Computed properties of Ta2Nb3 (R-3m)

This crystal was modelled from Ta2Mo3 (R-3m; itself made from Mo by substitution) by replacing Mo by Nb.

Structure relaxed by PBEsol in a DFT program. Relaxed separately: the machine-learned potential PET-OMat-S.

Computing times, on virtual CPUs of a shared Intel Xeon (Granite Rapids) server
Method | k-points | One run
PBEsol | 10×10×10 | 49 s on 1 CPU
r2SCAN | 10×10×10 | 65 s on 1 CPU
PET-OMat-S | n/a | under 1 s on 1 CPU
One run is the wall time to compute the 5-atom cell from scratch, at fixed geometry with those k-points, plus any analysis of its bands, orbitals and charges, which differs between methods.

The plasma energy is the unscreened one, from the bands' slopes on the Fermi surface, which was sampled on a fine grid of its own, and not on the k-mesh. It is not the plasmon's energy, which is shifted by transitions between bands. Among metals that have been measured, Drude fits to optical data mostly come within 10% of such values for simple and noble metals. They are up to about 40% lower for transition metals and their compounds, and lower still for strongly correlated ones. The mean over directions is a root mean square. Spin-orbit coupling can matter with Ta: in tests on metals with 5d elements, it lowered the plasma energy by 5% typically and 17% at most. The resistivity is only the part that phonons cause in a perfect, ordered crystal, by the Boltzmann equation with harmonic phonons and no thermal expansion. In tests, half of 39 compounds measured 1.2 to 2 times PBEsol's, in part from their defects. A third measured more, carbides often several times as much, and a few somewhat less. Spin-orbit coupling is left out, and can matter with Ta: in tests with Ta, W, Re, Ir and Pt, leaving it out put the resistivity 4 to 36% low. The mean over directions is the inverse of the mean conductivity, and is near a polycrystal's value.

The crystal is trigonal (R-3m). Its primitive cell in extended XYZ format, in Å:
5
Lattice="2.3177 1.3381 4.7216 -2.3177 1.3381 4.7216 0 -2.6763 4.7216" pbc="T T T"
Nb 0 0 11.379
Nb 0 0 2.785
Nb 0 0 0
Ta 0 0 8.529
Ta 0 0 5.636

Formation energy (eV/atom): PBEsol gives −0.007, PET-OMat-S gives −0.002
Volume per atom (Å³): PBEsol gives 17.57, PET-OMat-S gives 18.29
Resistivity from phonons at 300 K (mean over directions), in μΩ cm: PBEsol gives 19.3
Drude plasma energy (mean over directions), in eV: PBEsol gives 7.35

It has no band gap in PBEsol, and the states at the Fermi level are mainly Nb d and Ta d.

At 0 K, PBEsol finds no imaginary vibration in a supercell of 135 atoms.